Relaxed structures: MgAs2

In MgAs2, a fraction x of the As atoms was replaced by Sb. Every composition used one cell of 6 atoms with 4 of these sites, and the atoms and the lattice relaxed.

MgAs2 (I4122), relaxed in optB86b-vdW (VASP):
{"group": "I4_122", "cell": {"a": 7.903, "c": 4.625}, "sites": [["As", "8f", 0.0518, 0.25, 0.625], ["Mg", "4a", 0, 0, 0]]}

MgAs2 (I4122), relaxed in rMS-RPBEl (VASP):
{"group": "I4_122", "cell": {"a": 8.015, "c": 4.634}, "sites": [["As", "8f", 0.0575, 0.25, 0.625], ["Mg", "4a", 0, 0, 0]]}

MgAs2 (I4122), relaxed in HSE12s (our DFT code):
{"group": "I4_122", "cell": {"a": 7.934, "c": 4.603}, "sites": [["As", "8f", 0.058, 0.25, 0.625], ["Mg", "4a", 0, 0, 0]]}

Mg2SbAs3 (C2), relaxed in PBEsol (our DFT code):
{"group": "C2", "cell": {"a": 9.534, "b": 7.687, "c": 4.696, "beta": 119.13}, "sites": [["As", "2b", 0, 0.205, 0.5], ["As", "4c", 0.1901, 0.0063, 0.9264], ["Mg", "4c", 0.234, 0.2522, 0.3551], ["Sb", "2a", 0, 0.7779, 0]]}

Mg2SbAs3 (C2), relaxed in r2SCAN (our DFT code):
{"group": "C2", "cell": {"a": 9.586, "b": 7.831, "c": 4.701, "beta": 118.82}, "sites": [["As", "2b", 0, 0.2002, 0.5], ["As", "4c", 0.1887, 0.0065, 0.9237], ["Mg", "4c", 0.235, 0.2509, 0.3537], ["Sb", "2a", 0, 0.785, 0]]}

Mg2SbAs3 (C2), relaxed in optB86b-vdW (VASP):
{"group": "C2", "cell": {"a": 9.653, "b": 7.68, "c": 4.712, "beta": 119.03}, "sites": [["As", "2b", 0, 0.2094, 0.5], ["As", "4c", 0.1893, 0.0057, 0.9278], ["Mg", "4c", 0.2336, 0.2533, 0.3567], ["Sb", "2a", 0, 0.7727, 0]]}

Mg2SbAs3 (C2), relaxed in HSE12s (our DFT code):
{"group": "C2", "cell": {"a": 9.528, "b": 7.855, "c": 4.705, "beta": 118.91}, "sites": [["As", "2b", 0, 0.1975, 0.5], ["As", "4c", 0.1891, 0.0066, 0.9233], ["Mg", "4c", 0.2355, 0.2505, 0.3531], ["Sb", "2a", 0, 0.7883, 0]]}

MgSbAs (I212121), relaxed in PBEsol (our DFT code):
{"group": "I2_12_12_1", "cell": {"a": 4.806, "b": 7.559, "c": 8.702}, "sites": [["As", "4c", 0, 0.25, 0.3128], ["Mg", "4a", 0.1345, 0.5, 0.75], ["Sb", "4b", 0.25, 0.0207, 0.5]]}

MgSbAs (I212121), relaxed in r2SCAN (our DFT code):
{"group": "I2_12_12_1", "cell": {"a": 4.818, "b": 7.782, "c": 8.748}, "sites": [["As", "4c", 0, 0.25, 0.3123], ["Mg", "4a", 0.1402, 0.5, 0.75], ["Sb", "4b", 0.25, 0.0311, 0.5]]}

MgSbAs (I212121), relaxed in optB86b-vdW (VASP):
{"group": "I2_12_12_1", "cell": {"a": 4.818, "b": 7.583, "c": 8.81}, "sites": [["As", "4c", 0, 0.25, 0.3133], ["Mg", "4a", 0.1333, 0.5, 0.75], ["Sb", "4b", 0.25, 0.0172, 0.5]]}

MgSbAs (I212121), relaxed in rMS-RPBEl (VASP):
{"group": "I2_12_12_1", "cell": {"a": 4.861, "b": 7.911, "c": 8.695}, "sites": [["As", "4c", 0, 0.25, 0.3087], ["Mg", "4a", 0.1424, 0.5, 0.75], ["Sb", "4b", 0.25, 0.0352, 0.5]]}

MgSbAs (I212121), relaxed in HSE12s (our DFT code):
{"group": "I2_12_12_1", "cell": {"a": 4.822, "b": 7.799, "c": 8.678}, "sites": [["As", "4c", 0, 0.25, 0.3115], ["Mg", "4a", 0.1408, 0.5, 0.75], ["Sb", "4b", 0.25, 0.0342, 0.5]]}

Mg2Sb3As (C2), relaxed in PBEsol (our DFT code):
{"group": "C2", "cell": {"a": 9.365, "b": 8.637, "c": 4.892, "beta": 120.95}, "sites": [["As", "2b", 0, 0.193, 0.5], ["Mg", "4c", 0.2331, 0.2501, 0.3618], ["Sb", "2a", 0, 0.7938, 0], ["Sb", "4c", 0.2218, 0.0066, 0.9565]]}

Mg2Sb3As (C2), relaxed in r2SCAN (our DFT code):
{"group": "C2", "cell": {"a": 9.523, "b": 8.721, "c": 4.905, "beta": 120.25}, "sites": [["As", "2b", 0, 0.1923, 0.5], ["Mg", "4c", 0.2348, 0.2494, 0.3671], ["Sb", "2a", 0, 0.7959, 0], ["Sb", "4c", 0.2138, 0.0065, 0.9482]]}

Mg2Sb3As (C2), relaxed in optB86b-vdW (VASP):
{"group": "C2", "cell": {"a": 9.416, "b": 8.734, "c": 4.909, "beta": 121.05}, "sites": [["As", "2b", 0, 0.1928, 0.5], ["Mg", "4c", 0.2328, 0.2503, 0.3606], ["Sb", "2a", 0, 0.7944, 0], ["Sb", "4c", 0.2247, 0.0061, 0.9608]]}

Mg2Sb3As (C2), relaxed in HSE12s (our DFT code):
{"group": "C2", "cell": {"a": 9.52, "b": 8.667, "c": 4.905, "beta": 120.21}, "sites": [["As", "2b", 0, 0.1923, 0.5], ["Mg", "4c", 0.2351, 0.2495, 0.3678], ["Sb", "2a", 0, 0.7956, 0], ["Sb", "4c", 0.2113, 0.0065, 0.9456]]}

MgSb2 (I4122), relaxed in PBEsol (our DFT code):
{"group": "I4_122", "cell": {"a": 8.5, "c": 4.995}, "sites": [["Mg", "4a", 0, 0, 0], ["Sb", "8f", 0.0357, 0.25, 0.625]]}

MgSb2 (I4122), relaxed in r2SCAN (our DFT code):
{"group": "I4_122", "cell": {"a": 8.657, "c": 5.006}, "sites": [["Mg", "4a", 0, 0, 0], ["Sb", "8f", 0.0408, 0.25, 0.625]]}

MgSb2 (I4122), relaxed in optB86b-vdW (VASP):
{"group": "I4_122", "cell": {"a": 8.571, "c": 5.016}, "sites": [["Mg", "4a", 0, 0, 0], ["Sb", "8f", 0.0348, 0.25, 0.625]]}

MgSb2 (I4122), relaxed in rMS-RPBEl (VASP):
{"group": "I4_122", "cell": {"a": 8.656, "c": 5.045}, "sites": [["Mg", "4a", 0, 0, 0], ["Sb", "8f", 0.0394, 0.25, 0.625]]}

MgSb2 (I4122), relaxed in HSE12s (our DFT code):
{"group": "I4_122", "cell": {"a": 8.621, "c": 5.005}, "sites": [["Mg", "4a", 0, 0, 0], ["Sb", "8f", 0.0416, 0.25, 0.625]]}
